Crystal record: Sc4AgRh3 (Im-3m)

Sc4AgRh3 was modelled from ScRh (Pm-3m) by replacing 25% of the Rh by Ag in an ordered pattern.

Method
PBEsol: plane-wave DFT (VASP), gave the structure
PET-OMAD-S: machine-learned potential, relaxed for itself

Computing times, on virtual CPUs of a shared Intel Xeon server
Method | k-points | One run
PBEsol (VASP) | 8×8×8 | 89 s on 1 CPU
PET-OMAD-S | n/a | under 1 s on 1 CPU
One run is the wall time to compute the 8-atom cell from scratch, at fixed geometry with those k-points, plus any analysis of its bands, orbitals and charges, which differs between methods.

The thermal expansion is from quasi-harmonic theory to first order, for the perfect crystal. Against 85 measured crystals, PBEsol's mean coefficient was typically 8% off in insulators and 12% in metals, mostly too low, and one time in ten a quarter off or more. The phonons were computed in supercells, with k-meshes of their own and a smearing of 0.3 eV. The learned potential's expansion is only a rough guide: typically 10% off PBEsol's, and at times a third or more. A metal's electrons add a small part, which the learned potential leaves out. The heat capacity is that of harmonic phonons and any free electrons at the static lattice, with the work of expansion. Against 97 measured crystals, PBEsol's heat capacity was typically 1.5% off, and one time in ten 5% or more.

Structure
The crystal is cubic (Im-3m). Its primitive cell in extended XYZ format, in Å:
8
Lattice="3.2335 3.2335 3.2335 -3.2335 3.2335 -3.2335 -3.2335 3.2335 3.2335" pbc="T T T"
Sc 1.617 1.617 1.617
Sc -1.617 4.85 1.617
Sc -1.617 1.617 1.617
Sc -1.617 1.617 -1.617
Ag 0 0 0
Rh -3.234 3.234 0
Rh 0 3.234 3.234
Rh 0 3.234 0

Stability
At 0 K, PBEsol finds no imaginary vibration at the zone centre. Its PBEsol energy of mixing from ScRh and ScAg in the Pm-3m structure is +44 meV/atom.

Properties
Property | Method and value
Formation energy (eV/atom) | PBEsol gives −0.776, PET-OMAD-S gives −0.798
Volume per atom (Å³) | PBEsol gives 16.90, PET-OMAD-S gives 16.80
Mean linear thermal expansion coefficient at 300 K (10⁻⁶/K) | PBEsol gives 10.6, PET-OMAD-S gives 11.6
Heat capacity at constant pressure at 300 K (J/(K·mol of atoms)) | PBEsol gives 24.4, PET-OMAD-S gives 24.1

It has no band gap in PBEsol, and the states at the Fermi level are mainly Rh d and Sc d.